Relaxed structures: Cu2O

In Cu2O, every O atom was replaced by S or Se. Each began in the structure of Cu2O, and the atoms and the lattice relaxed within its symmetry.

Cu2O (Pn-3m), relaxed in WC (SIESTA):
{"group": "Pn-3m", "origin": 2, "cell": {"a": 4.239}, "sites": [["Cu", "4c", 0, 0, 0.5], ["O", "2a", 0.25, 0.25, 0.25]]}

Cu2S (Pn-3m), unstable to distortion according to a learned potential, relaxed in r2SCAN (VASP):
{"group": "Pn-3m", "origin": 2, "cell": {"a": 4.91}, "sites": [["Cu", "4c", 0, 0, 0.5], ["S", "2a", 0.25, 0.25, 0.25]]}

Cu2S (Pn-3m), unstable to distortion according to a learned potential, relaxed in PBEsol (Quantum ESPRESSO):
{"group": "Pn-3m", "origin": 2, "cell": {"a": 4.863}, "sites": [["Cu", "4c", 0, 0, 0.5], ["S", "2a", 0.25, 0.25, 0.25]]}

Cu2S (Pn-3m), unstable to distortion according to a learned potential, relaxed in WC (SIESTA):
{"group": "Pn-3m", "origin": 2, "cell": {"a": 4.897}, "sites": [["Cu", "4c", 0, 0, 0.5], ["S", "2a", 0.25, 0.25, 0.25]]}

Cu2Se (Pn-3m), unstable to distortion according to a learned potential, relaxed in PBEsol (Quantum ESPRESSO):
{"group": "Pn-3m", "origin": 2, "cell": {"a": 5.139}, "sites": [["Cu", "4c", 0, 0, 0.5], ["Se", "2a", 0.25, 0.25, 0.25]]}

Cu2Se (Pn-3m), unstable to distortion according to a learned potential, relaxed in LDA (GPAW):
{"group": "Pn-3m", "origin": 2, "cell": {"a": 5.083}, "sites": [["Cu", "4c", 0, 0, 0.5], ["Se", "2a", 0.25, 0.25, 0.25]]}

Cu2Se (Pn-3m), unstable to distortion according to a learned potential, relaxed in WC (SIESTA):
{"group": "Pn-3m", "origin": 2, "cell": {"a": 5.206}, "sites": [["Cu", "4c", 0, 0, 0.5], ["Se", "2a", 0.25, 0.25, 0.25]]}
